Relaxed structures: Cu2InGaS4

In Cu2InGaS4, every Cu atom was replaced by Li, Ag or Au. Each began in the structure of Cu2InGaS4, and the atoms and the lattice relaxed within its symmetry.

Cu2InGaS4 (I-42m), relaxed in r2SCAN (VASP):
{"group": "I-42m", "cell": {"a": 5.426, "c": 10.778}, "sites": [["Cu", "4d", 0, 0.5, 0.25], ["Ga", "2b", 0, 0, 0.5], ["In", "2a", 0, 0, 0], ["S", "8i", 0.2347, 0.2347, 0.6327]]}

Cu2InGaS4 (I-42m), relaxed in PBEsol (GPAW):
{"group": "I-42m", "cell": {"a": 5.412, "c": 10.736}, "sites": [["Cu", "4d", 0, 0.5, 0.25], ["Ga", "2b", 0, 0, 0.5], ["In", "2a", 0, 0, 0], ["S", "8i", 0.2367, 0.2367, 0.6349]]}

Li2InGaS4 (I-42m), relaxed in PBEsol (GPAW):
{"group": "I-42m", "cell": {"a": 5.419, "c": 11.495}, "sites": [["Ga", "2b", 0, 0, 0.5], ["In", "2a", 0, 0, 0], ["Li", "4d", 0, 0.5, 0.25], ["S", "8i", 0.2364, 0.2364, 0.6239]]}

Ag2InGaS4 (I-42m), relaxed in r2SCAN (VASP):
{"group": "I-42m", "cell": {"a": 5.499, "c": 12.133}, "sites": [["Ag", "4d", 0, 0.5, 0.25], ["Ga", "2b", 0, 0, 0.5], ["In", "2a", 0, 0, 0], ["S", "8i", 0.2346, 0.2346, 0.6148]]}

Ag2InGaS4 (I-42m), relaxed in PBEsol (GPAW):
{"group": "I-42m", "cell": {"a": 5.507, "c": 11.845}, "sites": [["Ag", "4d", 0, 0.5, 0.25], ["Ga", "2b", 0, 0, 0.5], ["In", "2a", 0, 0, 0], ["S", "8i", 0.2366, 0.2366, 0.6184]]}

Au2InGaS4 (I-42m), unstable to distortion according to a learned potential, relaxed in PBEsol (GPAW) (doubtful: two programs disagree under PBEsol):
{"group": "I-42m", "cell": {"a": 5.58, "c": 11.519}, "sites": [["Au", "4d", 0, 0.5, 0.25], ["Ga", "2b", 0, 0, 0.5], ["In", "2a", 0, 0, 0], ["S", "8i", 0.2366, 0.2366, 0.6207]]}
